Relaxed structures: Ga5PAs4

In Ga5PAs4, every Ga atom was replaced by Al or In. Each began in the structure of Ga5PAs4, and the atoms and the lattice relaxed within its symmetry.

Ga5PAs4 (I-4m2), relaxed in PBE (VASP):
{"group": "I-4m2", "cell": {"a": 4.033, "c": 28.434}, "sites": [["As", "4f", 0, 0.5, 0.0508], ["As", "4f", 0, 0.5, 0.6523], ["Ga", "2a", 0, 0, 0], ["Ga", "4e", 0, 0, 0.203], ["Ga", "4e", 0, 0, 0.3984], ["P", "2c", 0, 0.5, 0.25]]}

Ga5PAs4 (I-4m2), relaxed in LAK (VASP):
{"group": "I-4m2", "cell": {"a": 4.042, "c": 28.542}, "sites": [["As", "4f", 0, 0.5, 0.0508], ["As", "4f", 0, 0.5, 0.6523], ["Ga", "2a", 0, 0, 0], ["Ga", "4e", 0, 0, 0.203], ["Ga", "4e", 0, 0, 0.3984], ["P", "2c", 0, 0.5, 0.25]]}

Al5PAs4 (I-4m2), relaxed in PBE (VASP):
{"group": "I-4m2", "cell": {"a": 4.023, "c": 28.393}, "sites": [["Al", "2a", 0, 0, 0], ["Al", "4e", 0, 0, 0.203], ["Al", "4e", 0, 0, 0.3984], ["As", "4f", 0, 0.5, 0.0508], ["As", "4f", 0, 0.5, 0.6523], ["P", "2c", 0, 0.5, 0.25]]}

Al5PAs4 (I-4m2), relaxed in LAK (VASP):
{"group": "I-4m2", "cell": {"a": 4.02, "c": 28.403}, "sites": [["Al", "2a", 0, 0, 0], ["Al", "4e", 0, 0, 0.203], ["Al", "4e", 0, 0, 0.3984], ["As", "4f", 0, 0.5, 0.0508], ["As", "4f", 0, 0.5, 0.6523], ["P", "2c", 0, 0.5, 0.25]]}

In5PAs4 (I-4m2), relaxed in PBE (VASP):
{"group": "I-4m2", "cell": {"a": 4.349, "c": 30.643}, "sites": [["As", "4f", 0, 0.5, 0.0508], ["As", "4f", 0, 0.5, 0.6522], ["In", "2a", 0, 0, 0], ["In", "4e", 0, 0, 0.2028], ["In", "4e", 0, 0, 0.3985], ["P", "2c", 0, 0.5, 0.25]]}

In5PAs4 (I-4m2), relaxed in LAK (VASP):
{"group": "I-4m2", "cell": {"a": 4.363, "c": 30.749}, "sites": [["As", "4f", 0, 0.5, 0.0509], ["As", "4f", 0, 0.5, 0.6524], ["In", "2a", 0, 0, 0], ["In", "4e", 0, 0, 0.203], ["In", "4e", 0, 0, 0.3983], ["P", "2c", 0, 0.5, 0.25]]}

Al5PAs4 (I-4m2), held on the lattice of Ga5PAs4, relaxed in PBE (VASP):
{"group": "I-4m2", "cell": {"a": 4.033, "c": 28.434}, "sites": [["Al", "2a", 0, 0, 0], ["Al", "4e", 0, 0, 0.203], ["Al", "4e", 0, 0, 0.3984], ["As", "4f", 0, 0.5, 0.0508], ["As", "4f", 0, 0.5, 0.6523], ["P", "2c", 0, 0.5, 0.25]]}

Al5PAs4 (I-4m2), held on the lattice of Ga5PAs4, relaxed in LAK (VASP):
{"group": "I-4m2", "cell": {"a": 4.042, "c": 28.549}, "sites": [["Al", "2a", 0, 0, 0], ["Al", "4e", 0, 0, 0.203], ["Al", "4e", 0, 0, 0.3984], ["As", "4f", 0, 0.5, 0.0508], ["As", "4f", 0, 0.5, 0.6523], ["P", "2c", 0, 0.5, 0.25]]}
